Relaxed structures: CaTi2Pb2

In CaTi2Pb2, every Pb atom was replaced by Ga or Sn. Each began in the structure of CaTi2Pb2, and the atoms and the lattice relaxed within its symmetry.

CaTi2Ga2 (P4/nmm), held on the lattice of CaTi2Pb2, spin-polarized, relaxed in PBEsol (VASP):
{"group": "P4/nmm", "origin": 2, "cell": {"a": 4.438, "c": 12.776}, "sites": [["Ca", "2c", 0.25, 0.25, 0.2557], ["Ga", "2a", 0.25, 0.75, 0], ["Ga", "2c", 0.25, 0.25, 0.6482], ["Ti", "2b", 0.25, 0.75, 0.5], ["Ti", "2c", 0.25, 0.25, 0.882]]}
